Relaxed structures: V2MoCr

One point defect at a time was put into V2MoCr: V vacancy; Cr vacancy; V-on-Mo antisite. The perfect cell has 32 atoms. Its lattice was held, and the atoms relaxed.

A neutral V vacancy in V2MoCr (P4/mmm), 32-atom cell, relaxed in r2SCAN:
{"group": "I4mm", "cell": {"a": 8.426, "c": 11.934}, "sites": [["Cr", "8d", 0, 0.249, 0.2485], ["Cr", "8d", 0, 0.2513, 0.7504], ["Mo", "8d", 0, 0.2386, 0.0051], ["Mo", "8d", 0, 0.2541, 0.4978], ["V", "2a", 0, 0, 0.3661], ["V", "2a", 0, 0, 0.6246], ["V", "2a", 0, 0, 0.8609], ["V", "4b", 0, 0.5, 0.1326], ["V", "4b", 0, 0.5, 0.3715], ["V", "8c", 0.2479, 0.2479, 0.6313], ["V", "8c", 0.2494, 0.2494, 0.8695]]}

A neutral V vacancy in V2MoCr (P4/mmm), 32-atom cell, relaxed in PBEsol:
{"group": "I4mm", "cell": {"a": 8.373, "c": 11.85}, "sites": [["Cr", "8d", 0, 0.2498, 0.2489], ["Cr", "8d", 0, 0.251, 0.7503], ["Mo", "8d", 0, 0.2398, 0.0047], ["Mo", "8d", 0, 0.2534, 0.4979], ["V", "2a", 0, 0, 0.3658], ["V", "2a", 0, 0, 0.625], ["V", "2a", 0, 0, 0.8626], ["V", "4b", 0, 0.5, 0.1318], ["V", "4b", 0, 0.5, 0.3712], ["V", "8c", 0.2483, 0.2483, 0.631], ["V", "8c", 0.2491, 0.2491, 0.8697]]}

A neutral V vacancy in V2MoCr (P4/mmm), 32-atom cell, relaxed in r2SCAN+rVV10:
{"group": "I4mm", "cell": {"a": 8.405, "c": 11.908}, "sites": [["Cr", "8d", 0, 0.2488, 0.2485], ["Cr", "8d", 0, 0.2514, 0.7504], ["Mo", "8d", 0, 0.2386, 0.0051], ["Mo", "8d", 0, 0.2541, 0.4978], ["V", "2a", 0, 0, 0.366], ["V", "2a", 0, 0, 0.6246], ["V", "2a", 0, 0, 0.8609], ["V", "4b", 0, 0.5, 0.1326], ["V", "4b", 0, 0.5, 0.3715], ["V", "8c", 0.2479, 0.2479, 0.6313], ["V", "8c", 0.2494, 0.2494, 0.8694]]}

A neutral Cr vacancy in V2MoCr (P4/mmm), 32-atom cell, relaxed in r2SCAN:
{"group": "I4/mmm", "cell": {"a": 8.426, "c": 11.934}, "sites": [["Cr", "2b", 0, 0, 0.5], ["Cr", "4c", 0, 0.5, 0], ["Cr", "8h", 0.2469, 0.2469, 0.5], ["Mo", "4d", 0, 0.5, 0.25], ["Mo", "4e", 0, 0, 0.2512], ["Mo", "8f", 0.25, 0.25, 0.25], ["V", "16n", 0, 0.2471, 0.1162], ["V", "16n", 0, 0.251, 0.3794]]}

A neutral Cr vacancy in V2MoCr (P4/mmm), 32-atom cell, relaxed in PBEsol:
{"group": "I4/mmm", "cell": {"a": 8.373, "c": 11.85}, "sites": [["Cr", "2b", 0, 0, 0.5], ["Cr", "4c", 0, 0.5, 0], ["Cr", "8h", 0.2468, 0.2468, 0.5], ["Mo", "4d", 0, 0.5, 0.25], ["Mo", "4e", 0, 0, 0.2506], ["Mo", "8f", 0.25, 0.25, 0.25], ["V", "16n", 0, 0.2475, 0.1166], ["V", "16n", 0, 0.2507, 0.3792]]}

A neutral Cr vacancy in V2MoCr (P4/mmm), 32-atom cell, relaxed in r2SCAN+rVV10:
{"group": "I4/mmm", "cell": {"a": 8.405, "c": 11.908}, "sites": [["Cr", "2b", 0, 0, 0.5], ["Cr", "4c", 0, 0.5, 0], ["Cr", "8h", 0.2469, 0.2469, 0.5], ["Mo", "4d", 0, 0.5, 0.25], ["Mo", "4e", 0, 0, 0.2511], ["Mo", "8f", 0.25, 0.25, 0.25], ["V", "16n", 0, 0.2469, 0.1161], ["V", "16n", 0, 0.251, 0.3794]]}

A neutral V-on-Mo antisite in V2MoCr (P4/mmm), 32-atom cell, relaxed in r2SCAN:
{"group": "I4/mmm", "cell": {"a": 8.426, "c": 11.934}, "sites": [["Cr", "4d", 0, 0.5, 0.25], ["Cr", "4e", 0, 0, 0.2482], ["Cr", "8f", 0.25, 0.25, 0.25], ["Mo", "2b", 0, 0, 0.5], ["Mo", "4c", 0, 0.5, 0], ["Mo", "8h", 0.247, 0.247, 0], ["V", "2a", 0, 0, 0], ["V", "16n", 0, 0.2494, 0.1309], ["V", "16n", 0, 0.25, 0.3698]]}

A neutral V-on-Mo antisite in V2MoCr (P4/mmm), 32-atom cell, relaxed in PBEsol:
{"group": "I4/mmm", "cell": {"a": 8.373, "c": 11.85}, "sites": [["Cr", "4d", 0, 0.5, 0.25], ["Cr", "4e", 0, 0, 0.2484], ["Cr", "8f", 0.25, 0.25, 0.25], ["Mo", "2b", 0, 0, 0.5], ["Mo", "4c", 0, 0.5, 0], ["Mo", "8h", 0.2476, 0.2476, 0], ["V", "2a", 0, 0, 0], ["V", "16n", 0, 0.2491, 0.1303], ["V", "16n", 0, 0.25, 0.3699]]}

A neutral V-on-Mo antisite in V2MoCr (P4/mmm), 32-atom cell, relaxed in r2SCAN+rVV10:
{"group": "I4/mmm", "cell": {"a": 8.405, "c": 11.908}, "sites": [["Cr", "4d", 0, 0.5, 0.25], ["Cr", "4e", 0, 0, 0.2482], ["Cr", "8f", 0.25, 0.25, 0.25], ["Mo", "2b", 0, 0, 0.5], ["Mo", "4c", 0, 0.5, 0], ["Mo", "8h", 0.247, 0.247, 0], ["V", "2a", 0, 0, 0], ["V", "16n", 0, 0.2493, 0.1309], ["V", "16n", 0, 0.25, 0.3697]]}
